Relaxed structures: BN

In a sheet of BN, one N atom in 16 was replaced by O or Ge. All runs used one cell of 32 atoms, in which the atoms and the in-plane lattice relaxed.

O substituting for N in a sheet of BN, 1 in 16, spin-polarized, relaxed in r2SCAN (VASP):
32
Lattice="10.013 0 0 -5.0065 8.6715 0 0 0 13" pbc="T T F"
B 5.01 0.001 6.5
B 7.506 0.001 6.5
O 1.252 0.723 6.5
N 3.749 0.725 6.5
N 6.258 0.724 6.5
N 8.768 0.725 6.5
B 1.252 2.22 6.5
B 3.766 2.174 6.5
B 6.258 2.176 6.5
B 8.75 2.174 6.5
N 0.001 2.884 6.5
N 2.502 2.884 6.5
N 5.009 2.892 6.5
N 7.507 2.892 6.5
B -0.002 4.339 6.5
B 2.506 4.339 6.5
B 5.014 4.332 6.5
B 7.503 4.332 6.5
N -1.253 5.058 6.5
N 1.252 5.057 6.5
N 3.756 5.058 6.5
N 6.258 5.055 6.5
B -1.25 6.5 6.5
B 1.252 6.504 6.5
B 3.754 6.5 6.5
B 6.258 6.49 6.5
N -2.509 7.23 6.5
N -0.001 7.227 6.5
N 2.504 7.227 6.5
N 5.012 7.23 6.5
B -2.458 8.646 6.5
B 4.962 8.646 6.5

Ge substituting for N in a sheet of BN, 1 in 16, spin-polarized, relaxed in r2SCAN (VASP):
32
Lattice="10.0377 0 0 -5.0189 8.6929 0 0 0 13" pbc="T T F"
N 6.26 0.734 6.247
N -1.272 5.073 6.247
N 3.755 5.073 6.247
B 1.241 6.525 6.221
B 5.021 0.003 6.326
B 7.5 0.003 6.326
B 6.26 2.178 6.328
B -0.019 4.365 6.326
B 2.502 4.365 6.326
B 5.006 4.351 6.328
B 7.515 4.351 6.328
N 1.241 5.079 6.254
B -1.259 6.512 6.326
B 3.742 6.512 6.326
N -0.01 7.247 6.254
N 2.493 7.247 6.254
N 5.002 2.9 6.366
N 7.519 2.9 6.366
N 6.26 5.08 6.366
N 3.796 0.718 6.607
N 8.725 0.718 6.607
B 3.755 2.18 6.559
B 8.766 2.18 6.559
N -0.026 2.947 6.607
N 2.509 2.947 6.607
B 6.26 6.52 6.559
N -2.49 7.216 6.607
N 4.973 7.216 6.607
B 1.241 2.414 7.048
B -2.318 8.58 7.048
B 4.801 8.58 7.048
Ge 1.241 0.729 8.122
